Relaxed structures: PbSnSe2

Biaxial strain was applied to PbSnSe2 in the (001) plane. Positive strain is tensile. The atoms and the rest of the lattice relaxed, so that the only stress is the imposed one.

PbSnSe2 (P4/mmm), relaxed in BEEF-vdW (VASP):
{"group": "P4/mmm", "cell": {"a": 4.392, "c": 6.205}, "sites": [["Pb", "1a", 0, 0, 0], ["Se", "1b", 0, 0, 0.5], ["Se", "1c", 0.5, 0.5, 0], ["Sn", "1d", 0.5, 0.5, 0.5]]}

PbSnSe2 (P4/mmm), relaxed in LDA (GPAW):
{"group": "P4/mmm", "cell": {"a": 4.219, "c": 5.961}, "sites": [["Pb", "1a", 0, 0, 0], ["Se", "1b", 0, 0, 0.5], ["Se", "1c", 0.5, 0.5, 0], ["Sn", "1d", 0.5, 0.5, 0.5]]}

PbSnSe2 (P4/mmm), relaxed in r2SCAN+SOC (VASP):
{"group": "P4/mmm", "cell": {"a": 4.305, "c": 6.082}, "sites": [["Pb", "1a", 0, 0, 0], ["Se", "1b", 0, 0, 0.5], ["Se", "1c", 0.5, 0.5, 0], ["Sn", "1d", 0.5, 0.5, 0.5]]}

PbSnSe2 (P4/mmm), relaxed in sX-LDA (VASP):
{"group": "P4/mmm", "cell": {"a": 4.258, "c": 6.02}, "sites": [["Pb", "1a", 0, 0, 0], ["Se", "1b", 0, 0, 0.5], ["Se", "1c", 0.5, 0.5, 0], ["Sn", "1d", 0.5, 0.5, 0.5]]}

PbSnSe2 (P4/mmm), -1.6% biaxial strain in the (001) plane, relaxed in r2SCAN (our DFT code):
{"group": "P4/mmm", "cell": {"a": 4.248, "c": 6.12}, "sites": [["Pb", "1a", 0, 0, 0], ["Se", "1b", 0, 0, 0.5], ["Se", "1c", 0.5, 0.5, 0], ["Sn", "1d", 0.5, 0.5, 0.5]]}

PbSnSe2 (P4/mmm), -1.6% biaxial strain in the (001) plane, relaxed in PBEsol (VASP):
{"group": "P4/mmm", "cell": {"a": 4.198, "c": 6.045}, "sites": [["Pb", "1a", 0, 0, 0], ["Se", "1b", 0, 0, 0.5], ["Se", "1c", 0.5, 0.5, 0], ["Sn", "1d", 0.5, 0.5, 0.5]]}

PbSnSe2 (P4/mmm), -1.6% biaxial strain in the (001) plane, relaxed in BEEF-vdW (VASP):
{"group": "P4/mmm", "cell": {"a": 4.321, "c": 6.227}, "sites": [["Pb", "1a", 0, 0, 0], ["Se", "1b", 0, 0, 0.5], ["Se", "1c", 0.5, 0.5, 0], ["Sn", "1d", 0.5, 0.5, 0.5]]}

PbSnSe2 (P4/mmm), -1.6% biaxial strain in the (001) plane, relaxed in LDA (GPAW):
{"group": "P4/mmm", "cell": {"a": 4.152, "c": 5.977}, "sites": [["Pb", "1a", 0, 0, 0], ["Se", "1b", 0, 0, 0.5], ["Se", "1c", 0.5, 0.5, 0], ["Sn", "1d", 0.5, 0.5, 0.5]]}

PbSnSe2 (P4/mmm), -1.6% biaxial strain in the (001) plane, relaxed in r2SCAN+SOC (VASP):
{"group": "P4/mmm", "cell": {"a": 4.236, "c": 6.103}, "sites": [["Pb", "1a", 0, 0, 0], ["Se", "1b", 0, 0, 0.5], ["Se", "1c", 0.5, 0.5, 0], ["Sn", "1d", 0.5, 0.5, 0.5]]}

PbSnSe2 (P4/mmm), -1.6% biaxial strain in the (001) plane, relaxed in sX-LDA (VASP):
{"group": "P4/mmm", "cell": {"a": 4.19, "c": 6.034}, "sites": [["Pb", "1a", 0, 0, 0], ["Se", "1b", 0, 0, 0.5], ["Se", "1c", 0.5, 0.5, 0], ["Sn", "1d", 0.5, 0.5, 0.5]]}

PbSnSe2 (P4/mmm), -0.8% biaxial strain in the (001) plane, relaxed in r2SCAN (our DFT code):
{"group": "P4/mmm", "cell": {"a": 4.283, "c": 6.11}, "sites": [["Pb", "1a", 0, 0, 0], ["Se", "1b", 0, 0, 0.5], ["Se", "1c", 0.5, 0.5, 0], ["Sn", "1d", 0.5, 0.5, 0.5]]}

PbSnSe2 (P4/mmm), -0.8% biaxial strain in the (001) plane, relaxed in PBEsol (VASP):
{"group": "P4/mmm", "cell": {"a": 4.232, "c": 6.037}, "sites": [["Pb", "1a", 0, 0, 0], ["Se", "1b", 0, 0, 0.5], ["Se", "1c", 0.5, 0.5, 0], ["Sn", "1d", 0.5, 0.5, 0.5]]}

PbSnSe2 (P4/mmm), -0.8% biaxial strain in the (001) plane, relaxed in BEEF-vdW (VASP):
{"group": "P4/mmm", "cell": {"a": 4.356, "c": 6.216}, "sites": [["Pb", "1a", 0, 0, 0], ["Se", "1b", 0, 0, 0.5], ["Se", "1c", 0.5, 0.5, 0], ["Sn", "1d", 0.5, 0.5, 0.5]]}

PbSnSe2 (P4/mmm), -0.8% biaxial strain in the (001) plane, relaxed in LDA (GPAW):
{"group": "P4/mmm", "cell": {"a": 4.186, "c": 5.969}, "sites": [["Pb", "1a", 0, 0, 0], ["Se", "1b", 0, 0, 0.5], ["Se", "1c", 0.5, 0.5, 0], ["Sn", "1d", 0.5, 0.5, 0.5]]}

PbSnSe2 (P4/mmm), -0.8% biaxial strain in the (001) plane, relaxed in r2SCAN+SOC (VASP):
{"group": "P4/mmm", "cell": {"a": 4.27, "c": 6.093}, "sites": [["Pb", "1a", 0, 0, 0], ["Se", "1b", 0, 0, 0.5], ["Se", "1c", 0.5, 0.5, 0], ["Sn", "1d", 0.5, 0.5, 0.5]]}

PbSnSe2 (P4/mmm), -0.8% biaxial strain in the (001) plane, relaxed in sX-LDA (VASP):
{"group": "P4/mmm", "cell": {"a": 4.224, "c": 6.026}, "sites": [["Pb", "1a", 0, 0, 0], ["Se", "1b", 0, 0, 0.5], ["Se", "1c", 0.5, 0.5, 0], ["Sn", "1d", 0.5, 0.5, 0.5]]}

PbSnSe2 (P4/mmm), +0.8% biaxial strain in the (001) plane, relaxed in r2SCAN (our DFT code):
{"group": "P4/mmm", "cell": {"a": 4.352, "c": 6.09}, "sites": [["Pb", "1a", 0, 0, 0], ["Se", "1b", 0, 0, 0.5], ["Se", "1c", 0.5, 0.5, 0], ["Sn", "1d", 0.5, 0.5, 0.5]]}

PbSnSe2 (P4/mmm), +0.8% biaxial strain in the (001) plane, relaxed in PBEsol (VASP):
{"group": "P4/mmm", "cell": {"a": 4.3, "c": 6.019}, "sites": [["Pb", "1a", 0, 0, 0], ["Se", "1b", 0, 0, 0.5], ["Se", "1c", 0.5, 0.5, 0], ["Sn", "1d", 0.5, 0.5, 0.5]]}

PbSnSe2 (P4/mmm), +0.8% biaxial strain in the (001) plane, relaxed in BEEF-vdW (VASP):
{"group": "P4/mmm", "cell": {"a": 4.427, "c": 6.194}, "sites": [["Pb", "1a", 0, 0, 0], ["Se", "1b", 0, 0, 0.5], ["Se", "1c", 0.5, 0.5, 0], ["Sn", "1d", 0.5, 0.5, 0.5]]}

PbSnSe2 (P4/mmm), +0.8% biaxial strain in the (001) plane, relaxed in LDA (GPAW):
{"group": "P4/mmm", "cell": {"a": 4.253, "c": 5.952}, "sites": [["Pb", "1a", 0, 0, 0], ["Se", "1b", 0, 0, 0.5], ["Se", "1c", 0.5, 0.5, 0], ["Sn", "1d", 0.5, 0.5, 0.5]]}

PbSnSe2 (P4/mmm), +0.8% biaxial strain in the (001) plane, relaxed in r2SCAN+SOC (VASP):
{"group": "P4/mmm", "cell": {"a": 4.339, "c": 6.072}, "sites": [["Pb", "1a", 0, 0, 0], ["Se", "1b", 0, 0, 0.5], ["Se", "1c", 0.5, 0.5, 0], ["Sn", "1d", 0.5, 0.5, 0.5]]}

PbSnSe2 (P4/mmm), +0.8% biaxial strain in the (001) plane, relaxed in sX-LDA (VASP):
{"group": "P4/mmm", "cell": {"a": 4.292, "c": 6.011}, "sites": [["Pb", "1a", 0, 0, 0], ["Se", "1b", 0, 0, 0.5], ["Se", "1c", 0.5, 0.5, 0], ["Sn", "1d", 0.5, 0.5, 0.5]]}

PbSnSe2 (P4/mmm), +1.6% biaxial strain in the (001) plane, relaxed in r2SCAN (our DFT code):
{"group": "P4/mmm", "cell": {"a": 4.386, "c": 6.08}, "sites": [["Pb", "1a", 0, 0, 0], ["Se", "1b", 0, 0, 0.5], ["Se", "1c", 0.5, 0.5, 0], ["Sn", "1d", 0.5, 0.5, 0.5]]}

PbSnSe2 (P4/mmm), +1.6% biaxial strain in the (001) plane, relaxed in PBEsol (VASP):
{"group": "P4/mmm", "cell": {"a": 4.334, "c": 6.011}, "sites": [["Pb", "1a", 0, 0, 0], ["Se", "1b", 0, 0, 0.5], ["Se", "1c", 0.5, 0.5, 0], ["Sn", "1d", 0.5, 0.5, 0.5]]}

PbSnSe2 (P4/mmm), +1.6% biaxial strain in the (001) plane, relaxed in BEEF-vdW (VASP):
{"group": "P4/mmm", "cell": {"a": 4.462, "c": 6.182}, "sites": [["Pb", "1a", 0, 0, 0], ["Se", "1b", 0, 0, 0.5], ["Se", "1c", 0.5, 0.5, 0], ["Sn", "1d", 0.5, 0.5, 0.5]]}

PbSnSe2 (P4/mmm), +1.6% biaxial strain in the (001) plane, relaxed in LDA (GPAW):
{"group": "P4/mmm", "cell": {"a": 4.287, "c": 5.944}, "sites": [["Pb", "1a", 0, 0, 0], ["Se", "1b", 0, 0, 0.5], ["Se", "1c", 0.5, 0.5, 0], ["Sn", "1d", 0.5, 0.5, 0.5]]}

PbSnSe2 (P4/mmm), +1.6% biaxial strain in the (001) plane, relaxed in r2SCAN+SOC (VASP):
{"group": "P4/mmm", "cell": {"a": 4.373, "c": 6.062}, "sites": [["Pb", "1a", 0, 0, 0], ["Se", "1b", 0, 0, 0.5], ["Se", "1c", 0.5, 0.5, 0], ["Sn", "1d", 0.5, 0.5, 0.5]]}

PbSnSe2 (P4/mmm), +1.6% biaxial strain in the (001) plane, relaxed in sX-LDA (VASP):
{"group": "P4/mmm", "cell": {"a": 4.327, "c": 6.002}, "sites": [["Pb", "1a", 0, 0, 0], ["Se", "1b", 0, 0, 0.5], ["Se", "1c", 0.5, 0.5, 0], ["Sn", "1d", 0.5, 0.5, 0.5]]}

PbSnSe2 (P4/mmm), +1.6% biaxial strain in the (001) plane, other dimensions held, relaxed in r2SCAN (our DFT code):
{"group": "P4/mmm", "cell": {"a": 4.386, "c": 6.1}, "sites": [["Pb", "1a", 0, 0, 0], ["Se", "1b", 0, 0, 0.5], ["Se", "1c", 0.5, 0.5, 0], ["Sn", "1d", 0.5, 0.5, 0.5]]}

PbSnSe2 (P4/mmm), +1.6% biaxial strain in the (001) plane, other dimensions held, relaxed in PBEsol (VASP):
{"group": "P4/mmm", "cell": {"a": 4.334, "c": 6.028}, "sites": [["Pb", "1a", 0, 0, 0], ["Se", "1b", 0, 0, 0.5], ["Se", "1c", 0.5, 0.5, 0], ["Sn", "1d", 0.5, 0.5, 0.5]]}

PbSnSe2 (P4/mmm), +1.6% biaxial strain in the (001) plane, other dimensions held, relaxed in BEEF-vdW (VASP):
{"group": "P4/mmm", "cell": {"a": 4.462, "c": 6.204}, "sites": [["Pb", "1a", 0, 0, 0], ["Se", "1b", 0, 0, 0.5], ["Se", "1c", 0.5, 0.5, 0], ["Sn", "1d", 0.5, 0.5, 0.5]]}

PbSnSe2 (P4/mmm), +1.6% biaxial strain in the (001) plane, other dimensions held, relaxed in LDA (GPAW):
{"group": "P4/mmm", "cell": {"a": 4.287, "c": 5.961}, "sites": [["Pb", "1a", 0, 0, 0], ["Se", "1b", 0, 0, 0.5], ["Se", "1c", 0.5, 0.5, 0], ["Sn", "1d", 0.5, 0.5, 0.5]]}

PbSnSe2 (P4/mmm), +1.6% biaxial strain in the (001) plane, other dimensions held, relaxed in r2SCAN+SOC (VASP):
{"group": "P4/mmm", "cell": {"a": 4.373, "c": 6.082}, "sites": [["Pb", "1a", 0, 0, 0], ["Se", "1b", 0, 0, 0.5], ["Se", "1c", 0.5, 0.5, 0], ["Sn", "1d", 0.5, 0.5, 0.5]]}

PbSnSe2 (P4/mmm), +1.6% biaxial strain in the (001) plane, other dimensions held, relaxed in sX-LDA (VASP):
{"group": "P4/mmm", "cell": {"a": 4.327, "c": 6.02}, "sites": [["Pb", "1a", 0, 0, 0], ["Se", "1b", 0, 0, 0.5], ["Se", "1c", 0.5, 0.5, 0], ["Sn", "1d", 0.5, 0.5, 0.5]]}
